Relaxed structures: BaSnO3

In BaSnO3, one Sn atom in 8 was replaced by B or Lu. All runs used one cell of 40 atoms, in which the atoms and the lattice relaxed.

BaSnO3 (Pm-3m), relaxed in BEEF-vdW (VASP):
{"group": "Pm-3m", "cell": {"a": 4.191}, "sites": [["Ba", "1a", 0, 0, 0], ["O", "3c", 0, 0.5, 0.5], ["Sn", "1b", 0.5, 0.5, 0.5]]}

B substituting for Sn in BaSnO3 (Pm-3m), 1 in 8, spin-polarized, relaxed in r2SCAN (our DFT code):
{"group": "R3m", "cell": {"a": 11.586, "c": 14.571}, "sites": [["B", "3a", 0, 0, 0.671], ["Ba", "3a", 0, 0, 0.4803], ["Ba", "3a", 0, 0, 0.9925], ["Ba", "9b", 0.016, 0.508, 0.5015], ["Ba", "9b", 0.1678, 0.3356, 0.338], ["O", "9b", 0.0695, 0.139, 0.6641], ["O", "9b", 0.0836, 0.1673, 0.1668], ["O", "9b", 0.1682, 0.0841, 0.3325], ["O", "9b", 0.1786, 0.0893, 0.8427], ["O", "18c", 0.0783, 0.4054, 0.674], ["O", "18c", 0.0895, 0.4204, 0.1704], ["Sn", "3a", 0, 0, 0.2461], ["Sn", "9b", 0.0012, 0.5006, 0.7524], ["Sn", "9b", 0.0076, 0.5038, 0.2537]]}

B substituting for Sn in BaSnO3 (Pm-3m), 1 in 8, spin-polarized, relaxed in PBEsol (our DFT code):
{"group": "R3m", "cell": {"a": 11.553, "c": 14.529}, "sites": [["B", "3a", 0, 0, 0.6714], ["Ba", "3a", 0, 0, 0.4803], ["Ba", "3a", 0, 0, 0.991], ["Ba", "9b", 0.0163, 0.5081, 0.5011], ["Ba", "9b", 0.1677, 0.3354, 0.3377], ["O", "9b", 0.0698, 0.1396, 0.665], ["O", "9b", 0.0839, 0.1677, 0.1672], ["O", "9b", 0.168, 0.084, 0.3326], ["O", "9b", 0.1767, 0.0884, 0.8426], ["O", "18c", 0.078, 0.4047, 0.6742], ["O", "18c", 0.0896, 0.4205, 0.1703], ["Sn", "3a", 0, 0, 0.2461], ["Sn", "9b", 0.0012, 0.5006, 0.7522], ["Sn", "9b", 0.0072, 0.5036, 0.2534]]}

B substituting for Sn in BaSnO3 (Pm-3m), 1 in 8, spin-polarized, relaxed in r2SCAN+rVV10 (our DFT code):
{"group": "R3m", "cell": {"a": 11.547, "c": 14.509}, "sites": [["B", "3a", 0, 0, 0.6721], ["Ba", "3a", 0, 0, 0.4809], ["Ba", "3a", 0, 0, 0.9926], ["Ba", "9b", 0.0157, 0.5079, 0.5014], ["Ba", "9b", 0.1679, 0.3357, 0.338], ["O", "9b", 0.0697, 0.1394, 0.6647], ["O", "9b", 0.0837, 0.1673, 0.1668], ["O", "9b", 0.1683, 0.0841, 0.3325], ["O", "9b", 0.1777, 0.0889, 0.8419], ["O", "18c", 0.0785, 0.4057, 0.6738], ["O", "18c", 0.0895, 0.4204, 0.1704], ["Sn", "3a", 0, 0, 0.2463], ["Sn", "9b", 0.0011, 0.5006, 0.7523], ["Sn", "9b", 0.0072, 0.5036, 0.2537]]}

Lu substituting for Sn in BaSnO3 (Pm-3m), 1 in 8, spin-polarized, relaxed in r2SCAN (our DFT code):
{"group": "Pm-3m", "cell": {"a": 8.32}, "sites": [["Ba", "8g", 0.2504, 0.2504, 0.2504], ["Lu", "1a", 0, 0, 0], ["O", "6e", 0, 0, 0.26], ["O", "6f", 0.251, 0.5, 0.5], ["O", "12h", 0, 0.2524, 0.5], ["Sn", "1b", 0.5, 0.5, 0.5], ["Sn", "3c", 0, 0.5, 0.5], ["Sn", "3d", 0, 0, 0.5]]}

Lu substituting for Sn in BaSnO3 (Pm-3m), 1 in 8, spin-polarized, relaxed in PBEsol (our DFT code):
{"group": "Pm-3m", "cell": {"a": 8.297}, "sites": [["Ba", "8g", 0.2504, 0.2504, 0.2504], ["Lu", "1a", 0, 0, 0], ["O", "6e", 0, 0, 0.2591], ["O", "6f", 0.2509, 0.5, 0.5], ["O", "12h", 0, 0.2522, 0.5], ["Sn", "1b", 0.5, 0.5, 0.5], ["Sn", "3c", 0, 0.5, 0.5], ["Sn", "3d", 0, 0, 0.5]]}

Lu substituting for Sn in BaSnO3 (Pm-3m), 1 in 8, spin-polarized, relaxed in BEEF-vdW (VASP):
{"group": "Pm-3m", "cell": {"a": 8.438}, "sites": [["Ba", "8g", 0.2507, 0.2507, 0.2507], ["Lu", "1a", 0, 0, 0], ["O", "6e", 0, 0, 0.2597], ["O", "6f", 0.251, 0.5, 0.5], ["O", "12h", 0, 0.2524, 0.5], ["Sn", "1b", 0.5, 0.5, 0.5], ["Sn", "3c", 0, 0.5, 0.5], ["Sn", "3d", 0, 0, 0.5]]}

Lu substituting for Sn in BaSnO3 (Pm-3m), 1 in 8, spin-polarized, relaxed in r2SCAN+rVV10 (our DFT code):
{"group": "Pm-3m", "cell": {"a": 8.293}, "sites": [["Ba", "8g", 0.2504, 0.2504, 0.2504], ["Lu", "1a", 0, 0, 0], ["O", "6e", 0, 0, 0.2597], ["O", "6f", 0.2509, 0.5, 0.5], ["O", "12h", 0, 0.2522, 0.5], ["Sn", "1b", 0.5, 0.5, 0.5], ["Sn", "3c", 0, 0.5, 0.5], ["Sn", "3d", 0, 0, 0.5]]}
